Magnetic moments of Ba2MnFeF8 (P21/m)

The starting structure is that of Ba2Fe2F7Cl (P21/m), with the Fe on one of its sites replaced by Mn, and Cl replaced by F.

Method
VASP relaxed the atoms and the lattice in PBE+U, with PBE PAW potentials (F, Mn_pv, Fe_pv, Ba_sv_GW), a 520 eV cutoff, Gaussian smearing of 0.05 eV, U = 3.9 eV on Mn d, U = 5.3 eV on Fe d and 3×4×3 k-points along the computed cell's own vectors. r2SCAN was run once at that geometry, with no U, from the same starting spins. The spins are collinear and spin–orbit coupling is left out, so no moment has an orbital part. An atom's moment is the part within a sphere round it, so the atoms' moments needn't add up to the cell's. In a test, such moments on V to Ni lay typically 0.2 to 0.4 μB from measured ordered moments. In a test, a search of spin orders like the one below ended with antiparallel spins for three in four known antiferromagnets, and with parallel ones for seven in eight ferromagnets.

Computing times, on virtual CPUs of a shared Intel Xeon server
Method | k-points | Work | Runs | Total CPU time
PBE+U (VASP) | 3×4×3 | 1 cell of 24 atoms, relaxed | 8 | 8.4 h
r2SCAN (VASP) | 3×4×3 | 1 cell of 24 atoms, fixed geometry | 1 | 2.6 h
A total includes any relaxation, mostly from another method's geometry, and further runs for band edges, spin states, other properties or references, whose cells and meshes can differ.

A machine-learned potential finds that the relaxed structure, once disturbed, distorts and gains about 28 meV per atom or more. The PBE+U formation energy is against the pure elements, each relaxed by the same method but with no U on Mn or Fe. It includes the fitted corrections of Wang et al. (2021) that the Materials Project uses: −0.462 eV for each F, −1.668 eV for each Mn and −2.256 eV for each Fe. In a test on known compounds, such values lay typically 0.05 eV per atom from measured enthalpies, and over 0.18 in one case of ten. It doesn't show whether the crystal is stable against other compounds.

Results
Property | Method and value
Net spin moment of the 24-atom cell | PBE+U gives 2.00 μB, r2SCAN gives 2.00 μB
Formation energy | PBE+U gives −3.471 eV/atom
Volume | PBE+U gives 16.54 Å³ per atom

In PBE+U the state given has antiparallel spins that don't cancel, and a gap at the computed k-points. Its spins started with sizes of 5 μB on Mn and 5 μB on Fe. The crystal was first relaxed from a start with parallel spins, and two other patterns of signs were then tried at that geometry. The lower lay 16 meV per atom of Fe or Mn below the first state, so it was relaxed in its turn and is the one given. The first had parallel spins, with a net moment of 18.00 μB for this cell. An order that wasn't tried may lie lower. The relaxation kept the symmetry of the atoms and their starting spins. Any distortions of under 0.02 Å were then averaged out.

Structure
The crystal is monoclinic (P21/m). Its 24-atom cell in JSON:
{"lattice_angstrom": [[8.1038, 0.0, 0.165], [0.0, 5.8341, 0.0], [-2.4909, 0.0, 8.3462]], "species": ["F", "F", "F", "F", "F", "F", "F", "F", "F", "F", "F", "F", "F", "F", "F", "F", "Mn", "Mn", "Fe", "Fe", "Ba", "Ba", "Ba", "Ba"], "fractional": [[0.9935, 0.0036, 0.7235], [0.0065, 0.9964, 0.2765], [0.0065, 0.5036, 0.2765], [0.9935, 0.4964, 0.7235], [0.3736, 0.0029, 0.8469], [0.6264, 0.9971, 0.1531], [0.6264, 0.5029, 0.1531], [0.3736, 0.4971, 0.8469], [0.7785, 0.25, 0.4427], [0.2215, 0.75, 0.5573], [0.619, 0.4946, 0.657], [0.381, 0.5054, 0.343], [0.381, 0.9946, 0.343], [0.619, 0.0054, 0.657], [0.8144, 0.25, 0.9521], [0.1856, 0.75, 0.0479], [0.8233, 0.25, 0.2056], [0.1767, 0.75, 0.7944], [0.8117, 0.25, 0.6985], [0.1883, 0.75, 0.3015], [0.3336, 0.25, 0.087], [0.6664, 0.75, 0.913], [0.3126, 0.25, 0.5766], [0.6874, 0.75, 0.4234]]}

Spin moments in μB, in the same order of atoms:
PBE+U: 0.00 0.00 0.00 0.00 0.02 0.02 0.02 0.02 0.00 0.00 −0.02 −0.02 −0.02 −0.02 0.00 0.00 4.66 4.66 −3.77 −3.77 0.00 0.00 0.00 0.00
r2SCAN: 0.00 0.00 0.00 0.00 0.03 0.03 0.03 0.03 0.00 0.00 −0.03 −0.03 −0.03 −0.03 0.00 0.00 4.59 4.59 −3.67 −3.67 0.00 0.00 0.00 0.00